Relaxed structures: CoPtCu6

One point defect at a time was put into CoPtCu6: Cu vacancy (next to 2 Co, 8 Cu and 2 Pt); Cu-on-Pt antisite. The perfect cell has 32 atoms. Its lattice was held, and the atoms relaxed.

A neutral Cu-on-Pt antisite in CoPtCu6 (P4/mmm), 32-atom cell, spin-polarized, relaxed in PBE:
{"group": "I4/mmm", "cell": {"a": 7.386, "c": 14.513}, "sites": [["Co", "4d", 0, 0.5, 0.25], ["Co", "4e", 0, 0, 0.2502], ["Cu", "2b", 0, 0, 0.5], ["Cu", "8f", 0.25, 0.25, 0.25], ["Cu", "8h", 0.2463, 0.2463, 0.5], ["Cu", "16n", 0, 0.2468, 0.3715], ["Cu", "16n", 0, 0.2504, 0.1297], ["Pt", "2a", 0, 0, 0], ["Pt", "4c", 0, 0.5, 0]]}
